Relaxed structures from a DFT study of Ta on W's site in WO3 (P21/c)

They can include metastable forms and reference structures, such as a clean host or a free molecule. Learned potentials proposed many of the starting structures, and made any amorphous part.

A periodic cell (O48TaW15, charge +1, net moment 2 μB), relaxed in DD-RSH-CAM:
64
Lattice="0 -10.3897 0 10.5708 0 0.0118 5.0934 -5.1948 7.7434" pbc="T T T"
O 3.975 -1.544 0.032
O 9.253 -1.495 0.047
O 3.956 -6.684 0.066
O 9.253 -6.688 0.061
O 2.489 -10.551 1.637
W 6.532 -9.221 1.685
W 1.267 -4.018 1.684
W 6.43 -3.762 1.691
O 10.288 -10.257 1.805
O 5.065 -10.224 1.758
O 2.506 -5.313 1.832
O 7.792 -5.271 1.773
O 5.188 -5.036 1.765
O 10.335 -5.022 1.77
O 7.737 -10.542 1.862
Ta 11.79 -9.185 1.961
O 10.742 -7.571 2.017
O 5.405 -2.342 2.05
O 8.013 -7.862 2.104
O 5.45 -7.627 2.08
O 8.046 -2.807 2.09
O 2.74 -2.743 2.147
O 10.717 -2.451 2.091
W 9.256 -11.791 2.215
W 3.795 -11.705 2.196
O 2.799 -7.937 2.183
W 3.967 -6.61 2.218
W 9.251 -6.596 2.218
O 6.472 -9.286 3.844
O 6.46 -4.048 3.806
O 9.215 -11.545 3.918
O 3.847 -11.437 3.897
O 11.778 -9.367 3.892
O 3.97 -6.282 3.914
O 9.23 -6.316 3.92
O 11.742 -4.111 3.863
W 6.474 -9.007 5.546
W 6.487 -3.797 5.519
O 7.703 -12.892 5.606
O 12.983 -12.899 5.642
O 7.68 -7.697 5.636
O 12.963 -7.706 5.639
W 11.766 -3.813 5.566
O 5.021 -13.134 5.719
O 10.298 -13.144 5.719
W 11.757 -8.991 5.651
O 4.999 -7.952 5.69
O 10.286 -7.953 5.661
O 7.874 -10.326 5.938
O 13.159 -5.137 5.94
O 5.263 -10.528 5.988
O 10.556 -10.526 6.032
O 13.147 -10.308 6.015
O 5.285 -5.317 5.991
O 10.543 -5.333 6.016
O 7.859 -5.11 5.962
W 9.138 -11.612 6.103
W 14.416 -11.603 6.109
W 9.129 -6.409 6.086
W 14.45 -6.398 6.09
O 6.489 -14.051 7.683
O 11.745 -14.133 7.729
O 6.447 -8.927 7.731
O 11.675 -8.813 7.705

A periodic cell (O48TaW15, charge +3, net moment 2 μB), relaxed in HSE06:
64
Lattice="0 -10.3897 0 10.5708 0 0.0118 5.0934 -5.1948 7.7434" pbc="T T T"
O 6.695 -3.409 0.022
O 3.978 -1.527 0.045
O 0.93 -8.784 0.106
O 3.768 -6.886 0.053
O 9.419 -6.809 0.086
O 9.223 -1.523 0.068
O 10.548 -9.438 0.436
O 5.046 -5.008 1.513
O 7.749 -5.323 1.648
O 2.347 -10.591 1.682
W 6.435 -9.047 1.666
W 6.542 -4.033 1.701
W 1.145 -3.824 1.671
O 7.927 -10.453 1.78
O 5.087 -10.24 1.764
O 2.429 -5.393 1.835
O 10.367 -5.039 1.785
O 5.473 -7.544 1.966
O 10.701 -2.286 1.955
O 8.041 -7.91 2.095
O 2.737 -2.796 2.102
W 3.913 -11.798 2.205
W 9.002 -11.823 2.229
W 9.268 -6.63 2.221
W 3.883 -6.37 2.186
O 5.388 -2.461 2.179
O 10.717 -7.784 2.329
O 7.966 -2.82 2.411
Ta 12.156 -9.108 2.469
O 3.016 -8.033 2.516
O 6.39 -4.359 3.693
O 6.506 -9.299 3.786
O 11.746 -4.063 3.814
O 3.795 -11.428 3.903
O 9.337 -11.382 3.873
O 9.091 -6.217 3.9
O 4.057 -6.101 3.88
O 11.786 -9.711 4.145
W 6.444 -3.827 5.35
O 7.645 -12.916 5.435
W 6.577 -9.125 5.514
W 11.862 -3.913 5.547
O 4.999 -13.192 5.569
O 10.255 -7.947 5.637
O 7.646 -7.661 5.623
O 12.938 -7.694 5.56
O 10.283 -13.138 5.694
O 12.97 -12.881 5.659
O 4.969 -7.977 5.657
O 5.269 -10.545 5.933
O 7.882 -10.346 5.875
W 11.704 -8.932 5.872
O 13.164 -5.161 5.882
O 5.307 -5.336 6.036
O 10.503 -5.323 5.957
W 9.217 -11.731 6.124
W 14.383 -11.59 6.129
W 14.536 -6.517 6.082
W 9.035 -6.35 6.096
O 7.797 -5.02 6.108
O 13.168 -10.291 6.25
O 10.512 -10.511 6.319
O 11.719 -14.13 7.685
O 6.424 -8.922 7.697

A periodic cell (O48TaW15, charge +3, net moment 2 μB), relaxed in DD-RSH-CAM:
64
Lattice="0 -10.3897 0 10.5708 0 0.0118 5.0934 -5.1948 7.7434" pbc="T T T"
O 3.764 -6.816 0.049
O 6.71 -3.468 0.021
O 3.99 -1.459 0.034
O 0.862 -8.901 0.109
O 9.442 -6.754 0.073
O 9.208 -1.466 0.053
O 10.488 -9.504 0.475
O 5.097 -5.05 1.53
O 2.379 -10.557 1.719
W 6.441 -9.053 1.674
O 7.787 -5.284 1.69
W 6.555 -4.033 1.703
W 1.146 -3.823 1.677
O 7.982 -10.416 1.835
O 5.133 -10.272 1.815
O 10.406 -5.06 1.839
O 5.452 -7.584 1.926
O 2.474 -5.342 1.895
O 10.663 -2.306 1.913
O 8.033 -7.877 2.039
O 2.698 -2.757 2.062
O 5.336 -2.501 2.12
W 3.907 -11.797 2.196
W 9.003 -11.824 2.234
W 9.27 -6.629 2.215
W 3.898 -6.357 2.182
O 10.709 -7.789 2.295
O 7.912 -2.769 2.375
Ta 12.16 -9.081 2.461
O 2.994 -7.99 2.463
O 6.386 -4.301 3.691
O 6.511 -9.235 3.802
O 11.731 -3.984 3.834
O 3.795 -11.482 3.887
O 9.343 -11.453 3.878
O 9.089 -6.284 3.89
O 4.095 -6.153 3.866
O 11.775 -9.647 4.135
W 6.442 -3.826 5.35
O 7.683 -12.972 5.48
W 6.582 -9.123 5.521
O 5.047 -13.146 5.589
O 12.983 -7.748 5.588
W 11.866 -3.91 5.554
O 13.014 -12.933 5.713
O 5.018 -7.932 5.715
O 10.311 -7.898 5.673
O 7.696 -7.72 5.681
O 10.325 -13.099 5.766
O 7.834 -10.396 5.836
O 13.11 -5.216 5.82
O 5.222 -10.501 5.893
W 11.713 -8.935 5.875
O 10.45 -5.274 5.915
O 5.242 -5.285 6.004
W 9.216 -11.725 6.125
W 14.388 -11.586 6.124
W 14.531 -6.512 6.079
W 9.037 -6.344 6.089
O 7.742 -5.083 6.054
O 13.128 -10.344 6.206
O 10.465 -10.468 6.277
O 11.726 -14.208 7.707
O 6.415 -8.984 7.716
